Hf3Ir3Co3Al2In (Imm2)

Hf3Ir3Co3Al2In was built from HfIrCoAl (F-43m) by replacing 33.3% of the Al by In in an ordered pattern.

How was it computed?
We optimised the atoms and lattice with plane-wave r2SCAN, keeping the symmetry. For comparison we relaxed it with the hybrid HSE06 and PBEsol.

Computing times, on virtual CPUs of a shared AMD EPYC server
Method | k-points | One run
r2SCAN | 7×7×7 | 3.1 min on 4 CPUs
PBEsol | 7×7×7 | 1.9 min on 4 CPUs
r2SCAN+rVV10 | 7×7×7 | 3.6 min on 2 CPUs
HSE06 | 7×7×7 | 3.3 min on 16 CPUs
HISS | 7×7×7 | 4.4 min on 16 CPUs
PBEsol+DMFT (w2dynamics) | 8×8×8 | not given
One run is the wall time to compute the 12-atom cell from scratch, at fixed geometry with those k-points, plus any analysis of its bands, orbitals and charges, which differs between methods. DMFT's k-points and times are for primitive cells, which can have fewer atoms, and one run covers its bands and all the iterations of its loop.

r2SCAN tends to overstate a metal's moments. HSE06 tends to make a metal's bands too wide and its moments too large, so a GGA is often nearer to measurement. Bulk Hf3Ir3Co3Al2In was computed with parallel spins. At its relaxed geometry under PBEsol, the lower of two antiparallel starts ends within 15 meV per magnetic atom, so the true order is left open. That test may not hold for r2SCAN, which finds much larger moments.

Where are the atoms?
The crystal is orthorhombic (Imm2). Its primitive cell in POSCAR format:
Hf3Ir3Co3Al2In
1.0
0 -3.1251 3.1251
-6.2701 0 0
3.1351 -3.1239 -6.249
In Al Co Hf Ir
1 2 3 3 3
Direct
0.6667 0.1666 0.3333
0.9991 0.4994 0.9981
0.3343 0.8346 0.6685
0.4963 0.7407 0.9926
0.837 0.0814 0.674
0.1667 0.4282 0.3333
0.0011 0.0026 0.0022
0.3322 0.3337 0.6645
0.6667 0.6642 0.3333
0.8382 0.5952 0.6765
0.1667 0.9013 0.3333
0.4951 0.2521 0.9902

What does the calculation predict?
Method | Formation energy (eV/atom) | Spin moment per atom (μB) | Volume per atom (Å³) | Bulk modulus (GPa)
r2SCAN | −0.764 | 0.25 | 15.31 | 191
HSE06 | −0.905 | 0.25 | 15.50 | n/a
PBEsol | −0.665 | 0.25 | 14.97 | 201

It has no band gap in r2SCAN. It has none in HSE06 or HISS either. Dynamical mean-field theory (PBEsol+DMFT in w2dynamics; U = 7.3 eV and J = 0.88 eV on Co d) describes the paramagnet at 600 K. Such results depend on U and J. The paramagnet is a metal whose quasiparticles are damped, so its mass enhancement is rough. It has a mass enhancement of 2.4 and unscreened d moments of up to 0.7 μB.

What is known of its stability?
At 0 K, PBEsol finds no imaginary vibration at the zone centre. Its r2SCAN energy of mixing from HfIrCoAl and HfIrCoIn in the F-43m structure is +3 meV/atom.